Relaxed structures: NbFeIrAl

Films of NbFeIrAl with (110) faces were cut to different thicknesses. Each has the bulk's composition, and bare surfaces. The in-plane lattice was held at the bulk's, and all atoms relaxed.

The (110) surface of NbFeIrAl (F-43m), 4.3 Å film, spin-polarized, relaxed in r2SCAN:
8
Lattice="6.1083 0 0 0 4.3192 0 0 0 15.1438" pbc="T T F"
Al 0.024 2.16 6.428
Fe 4.727 0 6.5
Nb 2.952 2.16 6.467
Ir 1.46 0 6.668
Ir 4.514 2.16 8.476
Fe 1.673 2.16 8.644
Al 3.078 0 8.715
Nb 6.006 0 8.677

The (110) surface of NbFeIrAl (F-43m), 4.3 Å film, spin-polarized, relaxed in PBEsol:
8
Lattice="6.0648 0 0 0 4.2885 0 0 0 15.1438" pbc="T T F"
Al 6.029 2.144 6.43
Nb 2.911 2.144 6.492
Ir 1.421 0 6.603
Fe 4.802 0 6.732
Fe 1.77 2.144 8.412
Ir 4.453 2.144 8.541
Al 2.996 0 8.714
Nb 5.943 0 8.652

The (110) surface of NbFeIrAl (F-43m), 6.4 Å film, spin-polarized, relaxed in r2SCAN:
12
Lattice="6.1083 0 0 0 4.3192 0 0 0 17.2876" pbc="T T F"
Al 0.041 2.16 6.423
Fe 4.662 0 6.461
Nb 3.012 2.16 6.464
Ir 1.495 0 6.601
Al 3.024 0 8.644
Nb 6.07 0 8.644
Fe 1.589 2.16 8.644
Ir 4.492 2.16 8.644
Ir 1.495 0 10.686
Fe 4.662 0 10.826
Nb 3.012 2.16 10.824
Al 0.041 2.16 10.864

The (110) surface of NbFeIrAl (F-43m), 6.4 Å film, spin-polarized, relaxed in PBEsol (doubtful):
12
Lattice="6.0648 0 0 0 4.2885 0 0 0 17.2876" pbc="T T F"
Al 0.01 2.144 6.401
Nb 3.016 2.144 6.492
Ir 1.496 0 6.614
Fe 4.596 0 6.636
Al 3.005 0 8.644
Nb 6.042 0 8.644
Fe 1.578 2.144 8.644
Ir 4.493 2.144 8.644
Ir 1.496 0 10.674
Fe 4.596 0 10.651
Nb 3.016 2.144 10.795
Al 0.01 2.144 10.886

The (110) surface of NbFeIrAl (F-43m), 8.6 Å film, spin-polarized, relaxed in r2SCAN:
16
Lattice="6.1083 0 0 0 4.3192 0 0 0 19.4315" pbc="T T F"
Al 0.047 2.16 6.414
Fe 4.67 0 6.47
Nb 2.999 2.16 6.468
Ir 1.502 0 6.601
Al 3.033 0 8.634
Nb 6.09 0 8.645
Fe 1.544 2.16 8.619
Ir 4.548 2.16 8.607
Ir 1.494 0 10.825
Fe 4.598 0 10.812
Nb 3.036 2.16 10.787
Al 6.087 2.16 10.797
Ir 4.556 2.16 12.831
Al 3.101 0 13.017
Nb 6.053 0 12.963
Fe 1.616 2.16 12.961

The (110) surface of NbFeIrAl (F-43m), 8.6 Å film, spin-polarized, relaxed in PBEsol (doubtful):
16
Lattice="6.0648 0 0 0 4.2885 0 0 0 19.4315" pbc="T T F"
Al 0.005 2.144 6.392
Nb 3.014 2.144 6.492
Ir 1.496 0 6.623
Fe 4.594 0 6.687
Al 3.017 0 8.649
Nb 6.058 0 8.636
Fe 1.543 2.144 8.62
Ir 4.532 2.144 8.626
Ir 1.5 0 10.806
Fe 4.576 0 10.812
Nb 3.026 2.144 10.795
Al 6.049 2.144 10.782
Fe 1.562 2.144 12.745
Ir 4.528 2.144 12.809
Nb 6.047 0 12.939
Al 3.037 0 13.04
